Crystal record: Zn5AuCu2 (I4/mmm)

Zn5AuCu2 was modelled from Pd5AuCu2 (I4/mmm) by replacing Pd by Zn.

The geometry is from r2SCAN (our DFT code, 500 eV cutoff) under symmetry constraints. Values from PBEsol (our DFT code) and the machine-learned potential MACE-MPA-0 follow a separate relaxation.

Computing times, on virtual CPUs of a shared AMD EPYC server
Method | k-points | One run
r2SCAN (our DFT code) | 10×10×10 | 85 s on 1 CPU
PBEsol (our DFT code) | 10×10×10 | 53 s on 1 CPU
rMS-RPBEl (VASP) | 10×10×10 | not given
r2SCAN+SOC (our DFT code) | 10×10×10 | 93 s on 2 CPUs
HSE06 (our DFT code) | 8×8×8 | 42 s on 8 CPUs
HSE12s (our DFT code) | 8×8×8 | 46 s on 8 CPUs
MACE-MPA-0 | n/a | under 1 s on 1 CPU
One run is the wall time to compute the 8-atom cell from scratch, at fixed geometry with those k-points, plus any analysis of its bands, orbitals and charges, which differs between methods.

In a related crystal, the resistivity from phonons at 300 K (mean over directions) still moved with denser meshes of phonons and over the Fermi surface. The resistivity is only the part that phonons cause in a perfect, ordered crystal, by the Boltzmann equation with harmonic phonons and no thermal expansion. In tests, half of 74 compounds measured 1.1 to 2 times r2SCAN's value, or 1.2 to 2.1 times PBEsol's, in part from their defects. A quarter measured more, carbides often several times as much, and a few about a third less than was computed. Spin-orbit coupling is left out, and can matter with Au: in tests with Ta, W, Re, Ir and Pt, leaving it out put the resistivity 4 to 36% low. The mean over directions is the inverse of the mean conductivity, and is near a polycrystal's value.

The crystal is tetragonal, I4/mmm (No. 139), with a = 5.388 Å, c = 7.536 Å. Its sites are Cu 4c (0, 1/2, 0); Zn 2a (0, 0, 0), 8f (1/4, 1/4, 1/4); Au 2b (0, 0, 1/2).

At 0 K, r2SCAN finds no imaginary vibration in a supercell of 64 atoms.

Property | r2SCAN | PBEsol | MACE-MPA-0
Formation energy (eV/atom) | −0.091 | −0.096 | −0.089
Volume per atom (Å³) | 13.67 | 13.48 | 14.21
Resistivity from phonons at 300 K (mean over directions), in μΩ cm | 5.41 | 5.16 | n/a
Bulk modulus (GPa) | n/a | 129 | 101

It has no band gap in r2SCAN. It has none in HSE06 or HSE12s either.